Relaxed structures: Pt8Ge

Films of Pt8Ge with (100) faces were cut to different thicknesses. Each has the bulk's composition, and bare surfaces. The in-plane lattice was held at the bulk's, and all atoms relaxed.

The (100) surface of Pt8Ge (I4/mmm), 4.1 Å film, relaxed in r2SCAN:
9
Lattice="8.2927 0 0 0 3.9798 0 0 0 15.8091" pbc="T T F"
Pt 0 0 6.605
Pt 2.798 0 6.617
Pt 5.495 0 6.617
Pt 1.377 1.99 7.905
Ge 4.146 1.99 7.905
Pt 6.916 1.99 7.905
Pt 0 0 9.204
Pt 2.798 0 9.192
Pt 5.495 0 9.192

The (100) surface of Pt8Ge (I4/mmm), 4.1 Å film, relaxed in PBEsol:
9
Lattice="8.2576 0 0 0 3.9518 0 0 0 15.8091" pbc="T T F"
Pt 0 0 6.606
Pt 2.781 0 6.618
Pt 5.477 0 6.618
Pt 1.369 1.976 7.905
Ge 4.129 1.976 7.905
Pt 6.889 1.976 7.905
Pt 0 0 9.203
Pt 2.781 0 9.191
Pt 5.477 0 9.191

The (100) surface of Pt8Ge (I4/mmm), 12.4 Å film, relaxed in r2SCAN:
27
Lattice="8.2927 0 0 0 3.9798 0 0 0 24.0667" pbc="T T F"
Ge 4.146 1.99 6.253
Pt 2.749 0 6.596
Pt 5.544 0 6.596
Pt 0 0 6.762
Pt 1.41 1.99 7.921
Pt 6.883 1.99 7.921
Pt 2.813 0 9.266
Pt 5.479 0 9.266
Pt 0 0 9.455
Pt 4.146 1.99 10.585
Pt 1.397 1.99 10.694
Pt 6.896 1.99 10.694
Ge 0 0 12.033
Pt 2.761 0 12.033
Pt 5.532 0 12.033
Pt 1.397 1.99 13.372
Pt 6.896 1.99 13.372
Pt 4.146 1.99 13.481
Pt 0 0 14.611
Pt 2.813 0 14.801
Pt 5.479 0 14.801
Pt 1.41 1.99 16.145
Pt 6.883 1.99 16.145
Pt 0 0 17.305
Pt 2.749 0 17.47
Pt 5.544 0 17.47
Ge 4.146 1.99 17.814

The (100) surface of Pt8Ge (I4/mmm), 12.4 Å film, relaxed in PBEsol:
27
Lattice="8.2576 0 0 0 3.9518 0 0 0 24.0667" pbc="T T F"
Ge 4.129 1.976 6.31
Pt 2.725 0 6.626
Pt 5.532 0 6.626
Pt 0 0 6.766
Pt 1.396 1.976 7.943
Pt 6.861 1.976 7.943
Pt 2.799 0 9.284
Pt 5.459 0 9.284
Pt 0 0 9.448
Pt 4.129 1.976 10.595
Pt 1.39 1.976 10.697
Pt 6.867 1.976 10.697
Ge 0 0 12.033
Pt 2.751 0 12.033
Pt 5.507 0 12.033
Pt 1.39 1.976 13.37
Pt 6.867 1.976 13.37
Pt 4.129 1.976 13.471
Pt 0 0 14.619
Pt 2.799 0 14.783
Pt 5.459 0 14.783
Pt 1.396 1.976 16.124
Pt 6.861 1.976 16.124
Pt 0 0 17.301
Pt 2.725 0 17.441
Pt 5.532 0 17.441
Ge 4.129 1.976 17.757

The (100) surface of Pt8Ge (I4/mmm), 16.5 Å film, relaxed in r2SCAN:
36
Lattice="8.2927 0 0 0 3.9798 0 0 0 28.1955" pbc="T T F"
Ge 4.146 1.99 6.242
Pt 2.745 0 6.577
Pt 5.548 0 6.577
Pt 0 0 6.748
Pt 1.407 1.99 7.92
Pt 6.885 1.99 7.92
Pt 2.812 0 9.246
Pt 5.48 0 9.246
Pt 0 0 9.458
Pt 4.146 1.99 10.562
Pt 1.395 1.99 10.697
Pt 6.898 1.99 10.697
Pt 2.749 0 12.008
Pt 5.543 0 12.008
Ge 0 0 12.073
Pt 1.361 1.99 13.399
Pt 4.146 1.99 13.42
Pt 6.932 1.99 13.399
Pt 0 0 14.775
Pt 2.785 0 14.796
Pt 5.507 0 14.796
Ge 4.146 1.99 16.122
Pt 1.397 1.99 16.187
Pt 6.896 1.99 16.187
Pt 2.751 0 17.499
Pt 5.541 0 17.499
Pt 0 0 17.633
Pt 4.146 1.99 18.737
Pt 1.334 1.99 18.949
Pt 6.959 1.99 18.949
Pt 2.739 0 20.275
Pt 5.554 0 20.275
Pt 4.146 1.99 21.448
Pt 1.402 1.99 21.619
Pt 6.891 1.99 21.619
Ge 0 0 21.953

The (100) surface of Pt8Ge (I4/mmm), 16.5 Å film, relaxed in PBEsol:
36
Lattice="8.2576 0 0 0 3.9518 0 0 0 28.1955" pbc="T T F"
Ge 4.129 1.976 6.307
Pt 2.722 0 6.616
Pt 5.536 0 6.616
Pt 0 0 6.764
Pt 1.393 1.976 7.951
Pt 6.864 1.976 7.951
Pt 2.798 0 9.272
Pt 5.46 0 9.272
Pt 0 0 9.462
Pt 4.129 1.976 10.577
Pt 1.389 1.976 10.708
Pt 6.868 1.976 10.708
Pt 2.74 0 12.019
Pt 5.517 0 12.019
Ge 0 0 12.075
Pt 1.357 1.976 13.404
Pt 4.129 1.976 13.417
Pt 6.901 1.976 13.404
Pt 0 0 14.779
Pt 2.772 0 14.792
Pt 5.486 0 14.792
Ge 4.129 1.976 16.12
Pt 1.389 1.976 16.176
Pt 6.869 1.976 16.176
Pt 2.74 0 17.487
Pt 5.518 0 17.487
Pt 0 0 17.618
Pt 4.129 1.976 18.734
Pt 1.331 1.976 18.923
Pt 6.927 1.976 18.923
Pt 2.735 0 20.245
Pt 5.522 0 20.245
Pt 4.129 1.976 21.431
Pt 1.407 1.976 21.579
Pt 6.85 1.976 21.579
Ge 0 0 21.888
